Relaxed structures: Rh3CuZn2

The outermost plane of Cu on both faces of a (010) film of Rh3CuZn2 was replaced by Ni, Ag or Au. The film has 24 atoms in its cell. They relaxed, at the in-plane lattice that an earlier step gave it.

A (010) film of Rh3CuZn2, about 13 Å thick ({110} on the underlying cubic axes), relaxed in PBEsol:
24
Lattice="5.893 0 0 0 4.1935 0 0 0 23.5056" pbc="T T F"
Zn 2.946 2.097 6.331
Cu 0 2.097 6.405
Rh 1.444 0 6.648
Rh 4.449 0 6.648
Rh 1.474 2.097 8.498
Rh 4.419 2.097 8.498
Zn 0 0 8.729
Zn 2.946 0 8.705
Cu 0 2.097 10.602
Zn 2.946 2.097 10.604
Rh 1.454 0 10.811
Rh 4.439 0 10.811
Rh 1.454 2.097 12.694
Rh 4.439 2.097 12.694
Cu 0 0 12.904
Zn 2.946 0 12.902
Zn 0 2.097 14.776
Zn 2.946 2.097 14.8
Rh 1.474 0 15.007
Rh 4.419 0 15.007
Rh 1.444 2.097 16.857
Rh 4.449 2.097 16.857
Cu 0 0 17.1
Zn 2.946 0 17.175

A (010) film of Rh3CuZn2, about 13 Å thick ({110} on the underlying cubic axes), relaxed in r2SCAN:
24
Lattice="5.893 0 0 0 4.1935 0 0 0 23.5056" pbc="T T F"
Zn 2.946 2.097 6.327
Cu 0 2.097 6.391
Rh 1.442 0 6.592
Rh 4.451 0 6.592
Rh 1.476 2.097 8.503
Rh 4.417 2.097 8.503
Zn 0 0 8.686
Zn 2.946 0 8.659
Cu 0 2.097 10.623
Zn 2.946 2.097 10.622
Rh 1.458 0 10.777
Rh 4.435 0 10.777
Rh 1.458 2.097 12.729
Rh 4.435 2.097 12.729
Cu 0 0 12.883
Zn 2.946 0 12.884
Zn 0 2.097 14.82
Zn 2.946 2.097 14.847
Rh 1.476 0 15.003
Rh 4.417 0 15.003
Rh 1.442 2.097 16.914
Rh 4.451 2.097 16.914
Cu 0 0 17.115
Zn 2.946 0 17.179

A (010) film of Rh3CuZn2, about 13 Å thick ({110} on the underlying cubic axes), with Ni for the outermost Cu, spin-polarized, relaxed in PBEsol:
24
Lattice="5.893 0 0 0 4.1935 0 0 0 23.8447" pbc="T T F"
Zn 2.946 2.097 6.47
Ni 0 2.097 6.7
Rh 1.429 0 6.808
Rh 4.464 0 6.808
Rh 1.485 2.097 8.664
Rh 4.408 2.097 8.664
Zn 0 0 8.896
Zn 2.946 0 8.861
Cu 0 2.097 10.776
Zn 2.946 2.097 10.792
Rh 1.457 0 10.968
Rh 4.436 0 10.968
Rh 1.457 2.097 12.877
Rh 4.436 2.097 12.877
Cu 0 0 13.068
Zn 2.946 0 13.052
Zn 0 2.097 14.949
Zn 2.946 2.097 14.983
Rh 1.485 0 15.181
Rh 4.408 0 15.181
Rh 1.429 2.097 17.036
Rh 4.464 2.097 17.036
Ni 0 0 17.144
Zn 2.946 0 17.374

A (010) film of Rh3CuZn2, about 13 Å thick ({110} on the underlying cubic axes), with Ni for the outermost Cu, spin-polarized, relaxed in r2SCAN (doubtful):
24
Lattice="5.893 0 0 0 4.1935 0 0 0 23.8447" pbc="T T F"
Zn 2.946 2.097 6.478
Rh 1.44 0 6.737
Rh 4.453 0 6.737
Ni 0 2.097 6.703
Rh 1.479 2.097 8.67
Rh 4.414 2.097 8.67
Zn 0 0 8.844
Zn 2.946 0 8.813
Cu 0 2.097 10.804
Zn 2.946 2.097 10.815
Rh 1.463 0 10.929
Rh 4.43 0 10.929
Rh 1.463 2.097 12.915
Rh 4.43 2.097 12.915
Cu 0 0 13.041
Zn 2.946 0 13.03
Zn 0 2.097 15
Zn 2.946 2.097 15.032
Rh 1.479 0 15.174
Rh 4.414 0 15.174
Ni 0 0 17.142
Rh 1.44 2.097 17.107
Rh 4.453 2.097 17.107
Zn 2.946 0 17.367

A (010) film of Rh3CuZn2, about 13 Å thick ({110} on the underlying cubic axes), with Ag for the outermost Cu, relaxed in PBEsol:
24
Lattice="5.893 0 0 0 4.1935 0 0 0 23.8447" pbc="T T F"
Ag 0 2.097 6.19
Zn 2.946 2.097 6.379
Rh 1.568 0 6.863
Rh 4.325 0 6.863
Rh 1.467 2.097 8.584
Rh 4.426 2.097 8.584
Zn 0 0 8.908
Zn 2.946 0 8.981
Cu 0 2.097 10.686
Zn 2.946 2.097 10.712
Rh 1.433 0 11.039
Rh 4.46 0 11.039
Rh 1.433 2.097 12.806
Rh 4.46 2.097 12.806
Zn 2.946 0 13.133
Cu 0 0 13.158
Zn 0 2.097 14.937
Zn 2.946 2.097 14.864
Rh 1.467 0 15.261
Rh 4.426 0 15.261
Rh 1.568 2.097 16.982
Rh 4.325 2.097 16.982
Zn 2.946 0 17.466
Ag 0 0 17.655

A (010) film of Rh3CuZn2, about 13 Å thick ({110} on the underlying cubic axes), with Ag for the outermost Cu, relaxed in r2SCAN:
24
Lattice="5.893 0 0 0 4.1935 0 0 0 23.8447" pbc="T T F"
Ag 0 2.097 6.101
Zn 2.946 2.097 6.363
Rh 1.559 0 6.819
Rh 4.334 0 6.819
Rh 1.463 2.097 8.566
Rh 4.43 2.097 8.566
Zn 0 0 8.888
Zn 2.946 0 8.946
Cu 0 2.097 10.687
Zn 2.946 2.097 10.704
Rh 1.439 0 11.024
Rh 4.454 0 11.024
Rh 1.439 2.097 12.821
Rh 4.454 2.097 12.821
Zn 2.946 0 13.14
Cu 0 0 13.158
Zn 2.946 2.097 14.899
Zn 0 2.097 14.957
Rh 1.463 0 15.278
Rh 4.43 0 15.278
Rh 1.559 2.097 17.026
Rh 4.334 2.097 17.026
Zn 2.946 0 17.482
Ag 0 0 17.744

A (010) film of Rh3CuZn2, about 13 Å thick ({110} on the underlying cubic axes), with Au for the outermost Cu, relaxed in PBEsol:
24
Lattice="5.893 0 0 0 4.1935 0 0 0 23.8447" pbc="T T F"
Au 0 2.097 6.303
Zn 2.946 2.097 6.372
Rh 1.561 0 6.829
Rh 4.332 0 6.829
Rh 1.483 2.097 8.619
Rh 4.41 2.097 8.619
Zn 0 0 8.893
Zn 2.946 0 8.953
Cu 0 2.097 10.711
Zn 2.946 2.097 10.741
Rh 1.436 0 11.018
Rh 4.457 0 11.018
Rh 1.436 2.097 12.827
Rh 4.457 2.097 12.827
Cu 0 0 13.133
Zn 2.946 0 13.104
Zn 2.946 2.097 14.891
Zn 0 2.097 14.952
Rh 1.483 0 15.226
Rh 4.41 0 15.226
Rh 1.561 2.097 17.016
Rh 4.332 2.097 17.016
Au 0 0 17.542
Zn 2.946 0 17.473

A (010) film of Rh3CuZn2, about 13 Å thick ({110} on the underlying cubic axes), with Au for the outermost Cu, relaxed in r2SCAN:
24
Lattice="5.893 0 0 0 4.1935 0 0 0 23.8447" pbc="T T F"
Au 0 2.097 6.209
Zn 2.946 2.097 6.348
Rh 1.555 0 6.788
Rh 4.338 0 6.788
Rh 1.476 2.097 8.592
Rh 4.417 2.097 8.592
Zn 0 0 8.88
Zn 2.946 0 8.924
Cu 0 2.097 10.706
Zn 2.946 2.097 10.724
Rh 1.443 0 11.008
Rh 4.45 0 11.008
Rh 1.443 2.097 12.837
Rh 4.45 2.097 12.837
Cu 0 0 13.139
Zn 2.946 0 13.121
Zn 2.946 2.097 14.921
Zn 0 2.097 14.965
Rh 1.476 0 15.253
Rh 4.417 0 15.253
Rh 1.555 2.097 17.056
Rh 4.338 2.097 17.056
Zn 2.946 0 17.497
Au 0 0 17.635
